Relaxed structures: NaLiY2S4

The Li and Y atoms of NaLiY2S4 were arranged in different patterns on the sites that they share. All patterns used one cell of 16 atoms with 6 of these sites, and the atoms and the lattice relaxed.

NaLiY2S4 (P-1), C2/m order, relaxed in r2SCAN (VASP):
{"group": "P-1", "cell": {"a": 3.942, "b": 6.777, "c": 6.833, "alpha": 80.47, "beta": 89.99, "gamma": 73.09}, "sites": [["Li", "1b", 0, 0, 0.5], ["Na", "1d", 0.5, 0, 0], ["S", "2i", 0.1327, 0.7347, 0.8721], ["S", "2i", 0.3717, 0.2566, 0.6171], ["Y", "2i", 0.2475, 0.505, 0.2505]]}

NaLiY2S4 (started in P-1), C2/m order, relaxed in PBEsol (VASP) (doubtful: it relaxed to a cell whose proportions differ from the given one's by over 8%):
{"group": "C2/m", "cell": {"a": 12.856, "b": 3.902, "c": 6.763, "beta": 99.92}, "sites": [["Li", "2c", 0, 0, 0.5], ["Na", "2b", 0, 0.5, 0], ["S", "4i", 0.1278, 0.5, 0.3841], ["S", "4i", 0.133, 0, 0.8709], ["Y", "4i", 0.2467, 0, 0.2503]]}

NaLiY2S4 (P1), P1 order, relaxed in PBEsol (VASP) (doubtful: it relaxed to a cell whose proportions differ from the given one's by over 8%):
16
Lattice="-6.4168 1.9029 -0.0389 0.0422 7.7501 -0.0091 1.2003 -3.8609 -6.6486" pbc="T T T"
S -0.596 -0.025 -5.761
S -0.632 3.903 -5.769
Y -2.3 1.968 -5.068
Y -2.322 5.786 -5.029
S -4.028 0.031 -4.144
S -4.041 3.847 -4.112
Li 0.499 3.905 -3.379
Y -5.811 1.863 -3.283
S -1.111 1.946 -2.6
S -1.124 5.808 -2.596
Y -2.826 3.896 -1.668
Li -2.893 7.67 -1.601
S -4.528 1.924 -0.922
S -4.49 5.773 -0.89
Na -6.391 3.812 -0.064
Na -6.375 7.744 -0.087

NaLiY2S4 (P-1), P-1 order, relaxed in PBEsol (VASP) (doubtful: it relaxed to a cell whose proportions differ from the given one's by over 8%):
{"group": "P-1", "cell": {"a": 6.714, "b": 7.774, "c": 7.8, "alpha": 119.46, "beta": 107.13, "gamma": 90.78}, "sites": [["Li", "2i", 0.4801, 0.7665, 0.7579], ["Na", "2i", 0.0017, 0.0032, 0.2443], ["S", "2i", 0.2494, 0.3882, 0.001], ["S", "2i", 0.2509, 0.3885, 0.5162], ["S", "2i", 0.2633, 0.8623, 0.4943], ["S", "2i", 0.2643, 0.866, 0.9997], ["Y", "2i", 0.0011, 0.4866, 0.2508], ["Y", "2i", 0.4927, 0.2388, 0.7461]]}

NaLiY2S4 (P1), Cm order, relaxed in r2SCAN (VASP):
16
Lattice="-6.4937 1.9756 0.0106 -0.0028 7.8933 0.0025 1.2838 -3.9492 -6.6894" pbc="T T T"
S -0.568 -0.003 -5.77
S -0.569 3.944 -5.769
Y -2.282 -1.977 -5.1
Y -2.284 1.97 -5.099
S -4.036 -0.003 -4.139
S -4.037 3.944 -4.138
Y -5.839 1.97 -3.252
Y -5.84 5.917 -3.251
S -1.072 1.967 -2.633
S -1.073 5.914 -2.632
Li -3.083 3.959 -1.529
Li -3.084 7.906 -1.528
S -4.598 1.977 -0.879
S -4.599 5.923 -0.878
Na -0.009 1.976 -0.062
Na -0.011 5.922 -0.061

NaLiY2S4 (P1), Cm order, relaxed in PBEsol (VASP) (doubtful: it relaxed to a cell whose proportions differ from the given one's by over 8%):
16
Lattice="-6.4132 1.9518 -0.0004 0.0001 7.8074 0 1.256 -3.9036 -6.6382" pbc="T T T"
S -0.568 0 -5.712
S -0.568 3.904 -5.712
Y -2.272 -1.952 -5.067
Y -2.272 1.952 -5.067
S -4 0 -4.103
S -3.999 3.904 -4.103
Y -5.783 1.952 -3.229
Y -5.783 5.856 -3.229
S -1.093 1.952 -2.605
S -1.093 5.856 -2.605
Li -3.012 3.904 -1.575
Li -3.012 7.808 -1.575
S -4.528 1.952 -0.887
S -4.528 5.855 -0.887
Na -0.001 1.951 -0.058
Na -0.001 5.855 -0.058
